Crystal record: ZnPbH6 (R-3m)

This crystal was built from NiPbF6 (R-3) by replacing F by H, then replacing Ni by Zn.

The geometry is from r2SCAN (VASP, 520 eV cutoff) under symmetry constraints. Single-point runs followed with RPA@r2SCAN (VASP). Values from PBEsol (Quantum ESPRESSO) and the machine-learned potential PET-OMat-S follow a separate relaxation.

Computing times, on virtual CPUs of a shared Intel Xeon server
Method | k-points | One run
r2SCAN (VASP) | 10×10×10 | not given
r2SCAN (GPAW) | 10×10×10 | 3.3 min on 4 CPUs
PBEsol (Quantum ESPRESSO) | 10×10×10 | not given
TASK (VASP) | 10×10×10 | not given
HSE06 (VASP) | 10×10×10 | not given
RPA@r2SCAN (VASP) | n/a | not given
PET-OMat-S | n/a | under 1 s on 1 CPU
One run is the wall time to compute the 8-atom cell from scratch, at fixed geometry with those k-points, plus any analysis of its bands, orbitals and charges, which differs between methods. HSE06 (VASP) takes its exact exchange from every second k-point along each axis. The RPA's time for a cell covers about twenty starts of its program, on the primitive cell and several k-meshes, which count as one run.

A machine-learned potential finds that this structure, once disturbed, distorts and gains at least 368 meV per atom. The RPA's numerical error is about 5 meV per atom in a crystal with a clear gap and 15 in one without, or at times three times that, so it doesn't resolve smaller differences. The density of states is a broadened average over interpolated bands, and can be 20% or more from the value at the Fermi level itself.

The crystal is trigonal (R-3m). Its primitive cell in fractional coordinates:
a, b, c = 5.076, 5.076, 5.076 Å; α, β, γ = 51.48°, 51.48°, 51.48°
H 0.0612 0.6129 0.6129
H 0.9388 0.3871 0.3871
H 0.6129 0.6129 0.0612
H 0.3871 0.3871 0.9388
H 0.6129 0.0612 0.6129
H 0.3871 0.9388 0.3871
Zn 0.5 0.5 0.5
Pb 0 0 0

Formation energy (eV/atom): r2SCAN gives 0.604, PBEsol gives 0.493, RPA@r2SCAN gives 0.722, PET-OMat-S gives 0.556
Volume per atom (Å³): r2SCAN gives 9.24, PBEsol gives 8.67, PET-OMat-S gives 9.45
Density of states at E_F (states/eV per atom): r2SCAN gives 0.18, PBEsol gives 0.15

It has no band gap in r2SCAN. It has none in HSE06 either.

At 0 K, PET-OMat-S finds almost no stiffness against one strain. In r2SCAN it is unstable against its elements.